Computed properties of CuPtS2 (P-3m1)

This crystal was derived from PdPtTe2 (P-3m1; itself made from PdTe by substitution) by replacing Te by S, then replacing Pd by Cu.

The geometry is from PBEsol (GPAW, 600 eV cutoff) under symmetry constraints. Values from the machine-learned potential MACE-MPA-0 follow a separate relaxation.

Computing times, on virtual CPUs of a shared server
Method | k-points | One run
PBEsol (GPAW) | 11×11×6 | 69 s on 2 CPUs
TPSS (VASP) | 11×11×6 | not given
MACE-MPA-0 | n/a | under 1 s on 1 CPU
One run is the wall time to compute the 4-atom cell from scratch, at fixed geometry with those k-points, plus any analysis of its bands, orbitals and charges, which differs between methods.

A machine-learned potential finds that this structure, once disturbed, distorts and gains at least 104 meV per atom. The density of states is a broadened average over interpolated bands, and can be 20% or more from the value at the Fermi level itself. The formation energy's elemental references include the S8 molecule. The Fermi velocity is from interpolated bands, which at times puts it 10 to 20% too low.

The crystal is trigonal (P-3m1). Its primitive cell in POSCAR format:
CuPtS2
1.0
3.6781 0 0
-1.839 3.1853 0
0 0 5.2911
Cu S Pt
1 2 1
Direct
0 0 0.5
0.3333 0.6667 0.2415
0.6667 0.3333 0.7585
0 0 0

Method | Formation energy (eV/atom) | Volume per atom (Å³) | Density of states at E_F (states/eV per atom) | Mean Fermi velocity (10⁵ m/s)
PBEsol | −0.138 | 15.50 | 0.49 | 5.3
MACE-MPA-0 | −0.063 | 16.04 | n/a | n/a

It has no band gap in PBEsol, and the states at the Fermi level are mainly Pt d and S p.

At 0 K, MACE-MPA-0 finds it unstable against strain.